Computed properties of Cd3Sn2ZnO6 (P4mm)

The starting structure is that of SnO (P4/nmm), with 1/2 of the Sn replaced by Cd and 1/6 of the Sn replaced by Zn in one ordered arrangement.

How was it computed?
Structure relaxed by rVV10 in our DFT code.

Computing times, on virtual CPUs of a shared Intel Xeon (Granite Rapids) server
Method | k-points | One run
rVV10 (our DFT code) | 8×8×3 | 2.2 min on 1 CPU
r2SCAN (our DFT code) | 8×8×3 | 88 s on 1 CPU
One run is the wall time to compute the 12-atom cell from scratch, at fixed geometry with those k-points, plus any analysis of its bands, orbitals and charges, which differs between methods.

A machine-learned potential finds that this structure, once disturbed, distorts and gains at least 137 meV per atom. The density of states is a broadened average over interpolated bands, and can be 20% or more from the value at the Fermi level itself. The orbitals' densities at the program's own Fermi level add up to more than the rVV10 density of states. Two such values in three are over 10% too low, and some by half. The geometry comes from the rVV10 functional, which tends to make lattice constants too large, by up to about 3%. A review of the runs doubts the density of states, as the average over energy may be centred away from the program's own Fermi level.

Where are the atoms?
The crystal is tetragonal (P4mm). Its primitive cell in POSCAR format:
Cd3Sn2ZnO6
1.0
4.132 0 0
0 4.132 0
0 0 11.6401
O Zn Cd Sn
6 1 3 2
Direct
0.5 0 0.9729
0 0.5 0.9729
0.5 0 0.3362
0 0.5 0.3362
0.5 0 0.6751
0 0.5 0.6751
0.5 0.5 0.6489
0 0 0.0441
0 0 0.7521
0.5 0.5 0.9067
0.5 0.5 0.2456
0 0 0.4342

What does the calculation predict?
Property | rVV10
Formation energy (eV/atom) | −1.030
Volume per atom (Å³) | 16.56
Density of states within 0.4 eV of E_F (states/eV per atom) | 0.09

It has no band gap in rVV10. Local-orbital LDA in the program CP2K disagrees on the volume per atom, giving 15.04 Å³.